Relaxed structures: Mo3VTe8

One point defect at a time was put into Mo3VTe8: Mo vacancy (site 1 of 2); V-on-Te antisite (site 1 of 4); Te vacancy (site 3 of 4). The perfect cell has 36 atoms. Its lattice was held, and the atoms relaxed.

Mo3VTe8 (P-6m2), spin-polarized, relaxed in r2SCAN+rVV10:
{"group": "P-6m2", "cell": {"a": 3.557, "c": 28.247}, "sites": [["Mo", "1e", "2/3", "1/3", 0], ["Mo", "2h", "1/3", "2/3", 0.2505], ["Te", "2h", "1/3", "2/3", 0.0634], ["Te", "2h", "1/3", "2/3", 0.4382], ["Te", "2i", "2/3", "1/3", 0.1872], ["Te", "2i", "2/3", "1/3", 0.3139], ["V", "1f", "2/3", "1/3", 0.5]]}

Mo3VTe8 (P-6m2), spin-polarized, relaxed in rVV10:
{"group": "P-6m2", "cell": {"a": 3.611, "c": 28.297}, "sites": [["Mo", "1e", "2/3", "1/3", 0], ["Mo", "2h", "1/3", "2/3", 0.2505], ["Te", "2h", "1/3", "2/3", 0.0643], ["Te", "2h", "1/3", "2/3", 0.4375], ["Te", "2i", "2/3", "1/3", 0.1862], ["Te", "2i", "2/3", "1/3", 0.3149], ["V", "1f", "2/3", "1/3", 0.5]]}

A neutral Mo vacancy (site 1 of 2) in Mo3VTe8 (P-6m2), 36-atom cell, spin-polarized, relaxed in r2SCAN+rVV10:
{"group": "P31m", "cell": {"a": 6.16, "c": 28.247}, "sites": [["Mo", "1a", 0, 0, 0.7495], ["Mo", "2b", "1/3", "2/3", 0.2502], ["Mo", "2b", "1/3", "2/3", 0.7495], ["Mo", "3c", 0, 0.334, 0.0006], ["Te", "1a", 0, 0, 0.0638], ["Te", "1a", 0, 0, 0.4377], ["Te", "1a", 0, 0, 0.5613], ["Te", "1a", 0, 0, 0.9373], ["Te", "2b", "1/3", "2/3", 0.0641], ["Te", "2b", "1/3", "2/3", 0.4376], ["Te", "2b", "1/3", "2/3", 0.5613], ["Te", "2b", "1/3", "2/3", 0.9372], ["Te", "3c", 0, 0.3307, 0.1876], ["Te", "3c", 0, 0.3314, 0.3132], ["Te", "3c", 0, 0.3333, 0.8129], ["Te", "3c", 0, 0.3333, 0.6862], ["V", "3c", 0, 0.3335, 0.4995]]}

A neutral Mo vacancy (site 1 of 2) in Mo3VTe8 (P-6m2), 36-atom cell, spin-polarized, relaxed in rVV10 (doubtful):
{"group": "P31m", "cell": {"a": 6.254, "c": 28.297}, "sites": [["Mo", "1a", 0, 0, 0.749], ["Mo", "2b", "1/3", "2/3", 0.2516], ["Mo", "2b", "1/3", "2/3", 0.749], ["Mo", "3c", 0, 0.3341, 0], ["Te", "1a", 0, 0, 0.0641], ["Te", "1a", 0, 0, 0.4375], ["Te", "1a", 0, 0, 0.5622], ["Te", "1a", 0, 0, 0.9358], ["Te", "2b", "1/3", "2/3", 0.0645], ["Te", "2b", "1/3", "2/3", 0.4371], ["Te", "2b", "1/3", "2/3", 0.5622], ["Te", "2b", "1/3", "2/3", 0.9356], ["Te", "3c", 0, 0.3287, 0.3154], ["Te", "3c", 0, 0.3288, 0.1873], ["Te", "3c", 0, 0.3333, 0.8133], ["Te", "3c", 0, 0.3333, 0.6847], ["V", "3c", 0, 0.3337, 0.4996]]}

A neutral V-on-Te antisite (site 1 of 4) in Mo3VTe8 (P-6m2), 36-atom cell, spin-polarized, relaxed in r2SCAN+rVV10:
{"group": "P31m", "cell": {"a": 6.16, "c": 28.247}, "sites": [["Mo", "1a", 0, 0, 0.252], ["Mo", "1a", 0, 0, 0.7488], ["Mo", "2b", "1/3", "2/3", 0.2511], ["Mo", "2b", "1/3", "2/3", 0.7493], ["Mo", "3c", 0, 0.3827, 0.0004], ["Te", "1a", 0, 0, 0.4385], ["Te", "1a", 0, 0, 0.562], ["Te", "1a", 0, 0, 0.9489], ["Te", "2b", "1/3", "2/3", 0.0685], ["Te", "2b", "1/3", "2/3", 0.4385], ["Te", "2b", "1/3", "2/3", 0.5619], ["Te", "2b", "1/3", "2/3", 0.9325], ["Te", "3c", 0, 0.3309, 0.1882], ["Te", "3c", 0, 0.3318, 0.8124], ["Te", "3c", 0, 0.334, 0.6857], ["Te", "3c", 0, 0.3345, 0.3148], ["V", "1a", 0, 0, 0.0412], ["V", "3c", 0, 0.3333, 0.5002]]}

A neutral V-on-Te antisite (site 1 of 4) in Mo3VTe8 (P-6m2), 36-atom cell, spin-polarized, relaxed in rVV10:
{"group": "P31m", "cell": {"a": 6.254, "c": 28.297}, "sites": [["Mo", "1a", 0, 0, 0.252], ["Mo", "1a", 0, 0, 0.7489], ["Mo", "2b", "1/3", "2/3", 0.2511], ["Mo", "2b", "1/3", "2/3", 0.7495], ["Mo", "3c", 0, 0.3763, 0.0005], ["Te", "1a", 0, 0, 0.4378], ["Te", "1a", 0, 0, 0.5627], ["Te", "1a", 0, 0, 0.9467], ["Te", "2b", "1/3", "2/3", 0.0693], ["Te", "2b", "1/3", "2/3", 0.4379], ["Te", "2b", "1/3", "2/3", 0.5627], ["Te", "2b", "1/3", "2/3", 0.9319], ["Te", "3c", 0, 0.3307, 0.1872], ["Te", "3c", 0, 0.3317, 0.8135], ["Te", "3c", 0, 0.334, 0.6849], ["Te", "3c", 0, 0.3345, 0.3159], ["V", "1a", 0, 0, 0.0403], ["V", "3c", 0, 0.3333, 0.5003]]}

A neutral Te vacancy (site 3 of 4) in Mo3VTe8 (P-6m2), 36-atom cell, spin-polarized, relaxed in r2SCAN+rVV10:
{"group": "P31m", "cell": {"a": 6.16, "c": 28.247}, "sites": [["Mo", "1a", 0, 0, 0.9991], ["Mo", "2b", "1/3", "2/3", 0.9997], ["Mo", "3c", 0, 0.572, 0.2524], ["Mo", "3c", 0, 0.6668, 0.7513], ["Te", "1a", 0, 0, 0.2522], ["Te", "1a", 0, 0, 0.688], ["Te", "1a", 0, 0, 0.8147], ["Te", "2b", "1/3", "2/3", 0.1818], ["Te", "2b", "1/3", "2/3", 0.323], ["Te", "2b", "1/3", "2/3", 0.6881], ["Te", "2b", "1/3", "2/3", 0.8146], ["Te", "3c", 0, 0.6657, 0.5659], ["Te", "3c", 0, 0.6658, 0.9362], ["Te", "3c", 0, 0.6684, 0.0627], ["Te", "3c", 0, 0.6688, 0.4424], ["V", "1a", 0, 0, 0.5049], ["V", "2b", "1/3", "2/3", 0.5038]]}

A neutral Te vacancy (site 3 of 4) in Mo3VTe8 (P-6m2), 36-atom cell, spin-polarized, relaxed in rVV10:
{"group": "P31m", "cell": {"a": 6.254, "c": 28.297}, "sites": [["Mo", "1a", 0, 0, 0.9994], ["Mo", "2b", "1/3", "2/3", 0.0002], ["Mo", "3c", 0, 0.5717, 0.2526], ["Mo", "3c", 0, 0.6668, 0.7511], ["Te", "1a", 0, 0, 0.2527], ["Te", "1a", 0, 0, 0.6868], ["Te", "1a", 0, 0, 0.8154], ["Te", "2b", "1/3", "2/3", 0.181], ["Te", "2b", "1/3", "2/3", 0.3243], ["Te", "2b", "1/3", "2/3", 0.6868], ["Te", "2b", "1/3", "2/3", 0.8153], ["Te", "3c", 0, 0.6657, 0.5661], ["Te", "3c", 0, 0.6658, 0.9356], ["Te", "3c", 0, 0.6688, 0.0642], ["Te", "3c", 0, 0.669, 0.4413], ["V", "1a", 0, 0, 0.5045], ["V", "2b", "1/3", "2/3", 0.5034]]}
